Relaxed structures: Co

In pure Co, one Co atom in 24 (16-fold site) was replaced by Ni, Rh or Ag. All runs used one cell of 24 atoms, in which the atoms and the lattice relaxed.

Ni substituting for Co (16-fold site) in Co (Fd-3m), 1 in 24, spin-polarized, relaxed in PBEsol (VASP):
{"group": "P-43m", "cell": {"a": 6.406}, "sites": [["Co", "3c", 0, 0.5, 0.5], ["Co", "4e", 0.2514, 0.2514, 0.2514], ["Co", "4e", 0.3752, 0.3752, 0.6248], ["Co", "12i", 0.1252, 0.1252, 0.6247], ["Ni", "1a", 0, 0, 0]]}

Rh substituting for Co (16-fold site) in Co (Fd-3m), 1 in 24, spin-polarized, relaxed in PBEsol (VASP):
{"group": "P-43m", "cell": {"a": 6.422}, "sites": [["Co", "3c", 0, 0.5, 0.5], ["Co", "4e", 0.2524, 0.2524, 0.2524], ["Co", "4e", 0.3753, 0.3753, 0.6247], ["Co", "12i", 0.1263, 0.1263, 0.6224], ["Rh", "1a", 0, 0, 0]]}

Ag substituting for Co (16-fold site) in Co (Fd-3m), 1 in 24, spin-polarized, relaxed in PBEsol (VASP):
{"group": "P-43m", "cell": {"a": 6.445}, "sites": [["Ag", "1a", 0, 0, 0], ["Co", "3c", 0, 0.5, 0.5], ["Co", "4e", 0.2572, 0.2572, 0.2572], ["Co", "4e", 0.3757, 0.3757, 0.6243], ["Co", "12i", 0.1287, 0.1287, 0.6182]]}
